Relaxed structures: Y3AlN4

The Y and Al atoms of Y3AlN4 were arranged in different patterns on the sites that they share. All patterns used one cell of 16 atoms with 8 of these sites, and the atoms and the lattice relaxed.

Y3AlN4 (I4/mmm), Immm order with 50% unlike pairs, unstable to distortion according to a learned potential, relaxed in PBEsol (Quantum ESPRESSO):
{"group": "I4/mmm", "cell": {"a": 6.716, "c": 9.485}, "sites": [["Al", "2a", 0, 0, 0], ["Al", "2b", 0, 0, 0.5], ["N", "4d", 0, 0.5, 0.25], ["N", "4e", 0, 0, 0.1999], ["N", "8h", 0.2202, 0.2202, 0.5], ["Y", "4c", 0, 0.5, 0], ["Y", "8f", 0.25, 0.25, 0.25]]}

Y3AlN4 (Cmmm), Immm order with 42% unlike pairs, unstable to distortion according to a learned potential, relaxed in PBEsol (Quantum ESPRESSO):
{"group": "Cmmm", "cell": {"a": 6.597, "b": 9.529, "c": 3.313}, "sites": [["Al", "2b", 0, 0.5, 0], ["N", "4h", 0.2265, 0.5, 0.5], ["N", "4i", 0, 0.249, 0], ["Y", "2a", 0, 0, 0], ["Y", "4f", 0.25, 0.25, 0.5]]}
